Relaxed structures: TiCrS2

In TiCrS2, every S atom was replaced by O, Se or Te. Each began in the structure of TiCrS2, and the atoms and the lattice relaxed within its symmetry.

TiCrS2 (P-3m1), spin-polarized, relaxed in PBE (Quantum ESPRESSO) (doubtful):
{"group": "P-3m1", "cell": {"a": 3.438, "c": 5.962}, "sites": [["Cr", "1b", 0, 0, 0.5], ["S", "2d", "1/3", "2/3", 0.2531], ["Ti", "1a", 0, 0, 0]]}

TiCrSe2 (P-3m1), spin-polarized, relaxed in PBE (Quantum ESPRESSO) (doubtful):
{"group": "P-3m1", "cell": {"a": 3.673, "c": 6.229}, "sites": [["Cr", "1b", 0, 0, 0.5], ["Se", "2d", "1/3", "2/3", 0.2503], ["Ti", "1a", 0, 0, 0]]}

TiCrSe2 (P-3m1), held on the lattice of TiCrS2, spin-polarized, relaxed in PBE (Quantum ESPRESSO) (doubtful):
{"group": "P-3m1", "cell": {"a": 3.438, "c": 5.962}, "sites": [["Cr", "1b", 0, 0, 0.5], ["Se", "2d", "1/3", "2/3", 0.2594], ["Ti", "1a", 0, 0, 0]]}
